Monoclinic PdSe5 from first principles

This crystal was built from PtSe5 (C2/m) by replacing Pt by Pd.

Method
The geometry is from r2SCAN+rVV10 (VASP, 450 eV cutoff) under symmetry constraints. Single-point runs followed with the hybrid HSE06 (VASP) and TASK (VASP). Values from rev-vdW-DF2 (VASP) follow a separate relaxation.

Computing times, on virtual CPUs of a shared AMD EPYC server
Method | k-points | One run
r2SCAN+rVV10 (VASP) | 10×10×4 | not given
rev-vdW-DF2 (VASP) | 10×10×4 | not given
r2SCAN (VASP) | 10×10×4 | not given
TASK (VASP) | 10×10×4 | not given
HSE06 (VASP) | 6×6×2 | not given
HSE12 (VASP) | 6×6×2 | not given
PBEsol+DMFT (w2dynamics) | 10×10×4 | 11 min on 8 CPUs
One run is the wall time to compute the 6-atom cell from scratch, at fixed geometry with those k-points, plus any analysis of its bands, orbitals and charges, which differs between methods. DMFT's k-points and times are for primitive cells, which can have fewer atoms, and one run covers its bands and all the iterations of its loop.

A machine-learned potential finds that this structure, once disturbed, distorts and gains at least 11 meV per atom. TASK is a meta-GGA for band gaps, whose exchange depends strongly on the kinetic energy density, with LDA correlation.

Properties
Property | Method and value
Band gap (eV) | r2SCAN+rVV10 gives 0.12, HSE06 gives 0.48, rev-vdW-DF2 gives 0.00, TASK gives 0.29
Formation energy (eV/atom) | r2SCAN+rVV10 gives −0.115, rev-vdW-DF2 gives −0.114
Volume per atom (Å³) | r2SCAN+rVV10 gives 22.85, rev-vdW-DF2 gives 22.30

Local-orbital LDA in the program SIESTA has no result, as it relaxes the parent to another structure. Dynamical mean-field theory (PBEsol+DMFT in w2dynamics; U = 5.1 eV and J = 0.7 eV on Pd d; a static U of 3 eV on Se p) describes the paramagnet at 600 K. Such results depend on U and J, and some true Mott insulators stay metals. The paramagnet is a semimetal, or has a gap too narrow to survive at this temperature. It has no large unscreened d moment.

Structure
The crystal is monoclinic, C2/m (No. 12), with a = 7.783 Å, b = 3.681 Å, c = 9.613 Å, β = 95.4°. Its sites are Se 2c (0, 0, 1/2), 4i (0.380, 0, 0.135), 4i (0.603, 0, 0.328); Pd 2a (0, 0, 0). Pd has 4 Se at 2.49 Å.